Crystal record: Cs2FCl (R-3m)

The starting structure is that of CsCl (Fm-3m), with half of the Cl replaced by F in one ordered arrangement.

PBEsol: plane-wave DFT (our DFT code), gave the structure
HSE06@PBE: hybrid DFT (GPAW), at the PBEsol geometry
PET-MAD-S 1.6: machine-learned potential, relaxed for itself
r2SCAN: meta-GGA DFT (VASP), at the PBEsol geometry

Computing times, on virtual CPUs of a shared Intel Xeon (Granite Rapids) server
Method | k-points | One run
PBEsol (our DFT code) | 8×8×8 | 42 s on 1 CPU
r2SCAN (VASP) | 8×8×8 | not given
HSE06@PBE (GPAW) | 4×4×4 | not given
PET-MAD-S 1.6 | n/a | under 1 s on 1 CPU
One run is the wall time to compute the 4-atom cell from scratch, at fixed geometry with those k-points, plus any analysis of its bands, orbitals and charges, which differs between methods.

Trigonal, R-3m (No. 166, hexagonal axes), with a = 4.488 Å, c = 22.573 Å
F 3a (0, 0, 0)
Cl 3b (0, 0, 1/2)
Cs 6c (0, 0, 0.2627)

Cs has 3 Cl at 3.38 and 3 F at 3.04 Å.

Property | Method and value
Band gap (eV) | PBEsol gives 5.05, HSE06@PBE gives 6.54, r2SCAN gives 5.83
Formation energy (eV/atom) | PBEsol gives −2.320, PET-MAD-S 1.6 gives −2.547
Volume per atom (Å³) | PBEsol gives 32.81, PET-MAD-S 1.6 gives 33.88
Mean static permittivity | PBEsol gives 8.2
Bulk modulus (GPa) | PBEsol gives 19, PET-MAD-S 1.6 gives 19
Harmonic-mean electron mass (m_e) | PBEsol gives 0.401
Mean electronic permittivity | PBEsol gives 2.53
Shear modulus (GPa) | PBEsol gives 8, PET-MAD-S 1.6 gives 9
Highest TO phonon at Γ (cm⁻¹) | PBEsol gives 173, PET-MAD-S 1.6 gives 180

In PBEsol the gap is direct; the valence edge is mainly Cl p; the conduction edge is mainly Cs s. Local-orbital PBE in the program CP2K disagrees on the volume per atom, giving 36.57 Å³.

At 0 K, PBEsol finds no imaginary vibration at the zone centre.